Crystal record: BaCa3Mn4F16 (Cm)

The starting structure is that of Ba3SrMg4F16 (Cm), with Mg replaced by Mn, Ba replaced by Ca, and Sr replaced by Ba.

Method
VASP relaxed the atoms and the lattice in PBE+U, with PBE PAW potentials (F, Ca_pv, Mn_pv, Ba_sv_GW), a 520 eV cutoff, Gaussian smearing of 0.05 eV, U = 3.9 eV on Mn d and 6×6×6 k-points along the computed cell's own vectors. r2SCAN was run once at that geometry, with no U, from the same starting spins. The spins are collinear and spin–orbit coupling is left out, so no moment has an orbital part. An atom's moment is the part within a sphere round it, so the atoms' moments needn't add up to the cell's. In a test, such moments on V to Ni lay typically 0.2 to 0.4 μB from measured ordered moments. In a test, a search of spin orders like the one below ended with antiparallel spins for three in four known antiferromagnets, and with parallel ones for seven in eight ferromagnets.

Computing times, on virtual CPUs of a shared Intel Xeon server
Method | k-points | Work | Runs | Total CPU time
PBE+U (VASP) | 6×6×6 | 1 cell of 24 atoms, relaxed | 7 | 24 h
r2SCAN (VASP) | 6×6×6 | 1 cell of 24 atoms, fixed geometry | 1 | 7.7 h
A total includes any relaxation, mostly from another method's geometry, and further runs for band edges, spin states, other properties or references, whose cells and meshes can differ.

A machine-learned potential finds that the relaxed structure, once disturbed, distorts and gains about 9 meV per atom or more. The PBE+U formation energy is against the pure elements, each relaxed by the same method but with no U on Mn. It includes the fitted corrections of Wang et al. (2021) that the Materials Project uses: −0.462 eV for each F and −1.668 eV for each Mn. In a test on known compounds, such values lay typically 0.05 eV per atom from measured enthalpies, and over 0.18 in one case of ten. It doesn't show whether the crystal is stable against other compounds.

Results
Property | Method and value
Net spin moment of the 24-atom cell | PBE+U gives 0.00 μB, r2SCAN gives 0.00 μB
Formation energy | PBE+U gives −3.539 eV/atom
Volume | PBE+U gives 15.15 Å³ per atom

In PBE+U the state given has antiparallel spins that cancel, and a gap at the computed k-points. Its spins started with sizes of 5 μB on Mn. The crystal was first relaxed from a start with parallel spins, and two other patterns of signs were then tried at that geometry. The lower lay 6 meV per atom of Mn below the first state, so it was relaxed in its turn and is the one given. The first had parallel spins, with a net moment of 20.00 μB for this cell. So small a difference leaves the true order open. The relaxation kept the symmetry of the atoms and their starting spins. Any distortions of under 0.02 Å were then averaged out.

Structure
The crystal is monoclinic (Cm). Its 24-atom cell in extended XYZ format, in Å:
24
Lattice="0 -4.0985 0 -9.7267 2.0493 -0.5172 -2.7716 2.0493 -9.2663" pbc="T T T"
F -8.098 2.049 -7.283
F -1.867 0 -2.004
F -5.485 -2.049 -1.461
F -1.989 -2.049 -6.043
F -5.207 2.049 -7.077
F -8.541 2.049 -3.059
F -12.29 0 -9.479
F -5.832 -2.049 -4.246
F -5.103 0 -9.086
F -7.991 0 -5.194
F -7.591 0 -0.681
F -3.872 0 -4.898
F -4.046 0 -0.306
F -10.021 2.049 -5.333
F -9.666 0 -8.277
F -3.317 -2.049 -3.207
Ca -4.263 0 -2.576
Ca -10.561 2.049 -7.504
Ca -7.396 0 -8.517
Mn -4.602 2.049 -9.092
Mn -7.673 2.049 -5.155
Mn -7.623 -2.049 -1.165
Mn -4.016 -2.049 -5.387
Ba -10.397 0 -3.734

Spin moments in μB, in the same order of atoms:
PBE+U: 0.02 0.02 −0.02 −0.02 0.00 0.00 0.00 0.00 0.04 0.04 −0.04 −0.04 0.02 0.01 −0.02 −0.02 0.00 0.00 0.00 4.67 4.67 −4.67 −4.67 0.00
r2SCAN: 0.02 0.02 −0.03 −0.03 0.00 −0.01 0.01 0.01 0.06 0.06 −0.06 −0.06 0.02 0.02 −0.02 −0.02 0.00 0.00 0.00 4.61 4.61 −4.61 −4.61 0.00